Relaxed structures: Pt5Cu3Al2

In Pt5Cu3Al2, one Pt atom in 15 (next to 6 Cu and 6 Pt) was replaced by Co, Au or Pb. All runs used one cell of 30 atoms, in which the atoms and the lattice relaxed.

Co substituting for Pt (next to 6 Cu and 6 Pt) in Pt5Cu3Al2 (C2/m), 1 in 15, spin-polarized, relaxed in PBEsol:
{"group": "C2/m", "cell": {"a": 8.432, "b": 13.813, "c": 7.613, "beta": 112.05}, "sites": [["Al", "4h", 0, 0.3079, 0.5], ["Al", "8j", 0.1658, 0.1938, 0.8332], ["Co", "2b", 0, 0.5, 0], ["Cu", "2d", 0, 0.5, 0.5], ["Cu", "4h", 0, 0.0971, 0.5], ["Cu", "4i", 0.1725, 0, 0.8412], ["Cu", "8j", 0.1668, 0.4065, 0.8373], ["Pt", "4g", 0, 0.0992, 0], ["Pt", "4g", 0, 0.3039, 0], ["Pt", "4i", 0.1657, 0, 0.3343], ["Pt", "8j", 0.1645, 0.4031, 0.3278], ["Pt", "8j", 0.1675, 0.201, 0.3325]]}

Au substituting for Pt (next to 6 Cu and 6 Pt) in Pt5Cu3Al2 (C2/m), 1 in 15, relaxed in PBEsol:
{"group": "C2/m", "cell": {"a": 8.426, "b": 13.941, "c": 7.651, "beta": 111.52}, "sites": [["Al", "4h", 0, 0.3064, 0.5], ["Al", "8j", 0.1678, 0.1931, 0.834], ["Au", "2b", 0, 0.5, 0], ["Cu", "2d", 0, 0.5, 0.5], ["Cu", "4h", 0, 0.0959, 0.5], ["Cu", "4i", 0.1639, 0, 0.8293], ["Cu", "8j", 0.1667, 0.4017, 0.8314], ["Pt", "4g", 0, 0.0978, 0], ["Pt", "4g", 0, 0.2981, 0], ["Pt", "4i", 0.1675, 0, 0.3325], ["Pt", "8j", 0.1645, 0.2006, 0.3334], ["Pt", "8j", 0.1682, 0.4009, 0.3361]]}

Pb substituting for Pt (next to 6 Cu and 6 Pt) in Pt5Cu3Al2 (C2/m), 1 in 15, relaxed in PBEsol:
{"group": "C2/m", "cell": {"a": 8.462, "b": 14.044, "c": 7.68, "beta": 111.45}, "sites": [["Al", "4h", 0, 0.3064, 0.5], ["Al", "8j", 0.1685, 0.1935, 0.8345], ["Cu", "2d", 0, 0.5, 0.5], ["Cu", "4h", 0, 0.0945, 0.5], ["Cu", "4i", 0.1544, 0, 0.82], ["Cu", "8j", 0.1694, 0.3969, 0.8265], ["Pb", "2b", 0, 0.5, 0], ["Pt", "4g", 0, 0.0972, 0], ["Pt", "4g", 0, 0.2972, 0], ["Pt", "4i", 0.1702, 0, 0.3318], ["Pt", "8j", 0.1594, 0.2016, 0.3337], ["Pt", "8j", 0.1701, 0.4002, 0.339]]}
